Relaxed structures: K4Na2AsBi

In K4Na2AsBi, one Bi atom in 4 was replaced by Se or Sn. All runs used one cell of 32 atoms, in which the atoms and the lattice relaxed.

Se substituting for Bi in K4Na2AsBi (P-6m2), 1 in 4, spin-polarized, relaxed in r2SCAN (VASP):
{"group": "P-6m2", "cell": {"a": 10.957, "c": 10.867}, "sites": [["As", "1b", 0, 0, 0.5], ["As", "3k", 0.0023, 0.5011, 0.5], ["Bi", "3j", 0.3332, 0.1666, 0], ["K", "2g", 0, 0, 0.1735], ["K", "2h", "1/3", "2/3", 0.3428], ["K", "6n", 0.0011, 0.5006, 0.1762], ["K", "6n", 0.3302, 0.1651, 0.3446], ["Na", "1e", "2/3", "1/3", 0], ["Na", "1f", "2/3", "1/3", 0.5], ["Na", "3j", 0.1713, 0.3425, 0], ["Na", "3k", 0.1664, 0.3328, 0.5], ["Se", "1c", "1/3", "2/3", 0]]}

Se substituting for Bi in K4Na2AsBi (P-6m2), 1 in 4, spin-polarized, relaxed in PBEsol (GPAW):
{"group": "P-6m2", "cell": {"a": 10.931, "c": 10.75}, "sites": [["As", "1b", 0, 0, 0.5], ["As", "3k", 0.0028, 0.5014, 0.5], ["Bi", "3j", 0.3326, 0.1663, 0], ["K", "2g", 0, 0, 0.1737], ["K", "2h", "1/3", "2/3", 0.3416], ["K", "6n", 0.3308, 0.1654, 0.3441], ["K", "6n", 0.5001, 0.0002, 0.1761], ["Na", "1e", "2/3", "1/3", 0], ["Na", "1f", "2/3", "1/3", 0.5], ["Na", "3j", 0.1708, 0.3416, 0], ["Na", "3k", 0.1667, 0.3335, 0.5], ["Se", "1c", "1/3", "2/3", 0]]}

Sn substituting for Bi in K4Na2AsBi (P-6m2), 1 in 4, spin-polarized, relaxed in r2SCAN (VASP):
{"group": "P-6m2", "cell": {"a": 11.037, "c": 10.941}, "sites": [["As", "1f", "2/3", "1/3", 0.5], ["As", "3k", 0.166, 0.332, 0.5], ["Bi", "3j", 0.333, 0.1665, 0], ["K", "2h", "1/3", "2/3", 0.3465], ["K", "2i", "2/3", "1/3", 0.1751], ["K", "6n", 0.1658, 0.3317, 0.1778], ["K", "6n", 0.3337, 0.1669, 0.3451], ["Na", "1a", 0, 0, 0], ["Na", "1b", 0, 0, 0.5], ["Na", "3j", 0.501, 0.0019, 0], ["Na", "3k", 0.5002, 0.0005, 0.5], ["Sn", "1c", "1/3", "2/3", 0]]}

Sn substituting for Bi in K4Na2AsBi (P-6m2), 1 in 4, spin-polarized, relaxed in PBEsol (GPAW):
{"group": "P-6m2", "cell": {"a": 10.983, "c": 10.836}, "sites": [["As", "1b", 0, 0, 0.5], ["As", "3k", 0.5007, 0.0013, 0.5], ["Bi", "3j", 0.3337, 0.1669, 0], ["K", "2g", 0, 0, 0.1754], ["K", "2h", "1/3", "2/3", 0.3452], ["K", "6n", 0.3326, 0.1663, 0.3444], ["K", "6n", 0.5008, 0.0016, 0.1782], ["Na", "1e", "2/3", "1/3", 0], ["Na", "1f", "2/3", "1/3", 0.5], ["Na", "3j", 0.1658, 0.3317, 0], ["Na", "3k", 0.1669, 0.3339, 0.5], ["Sn", "1c", "1/3", "2/3", 0]]}
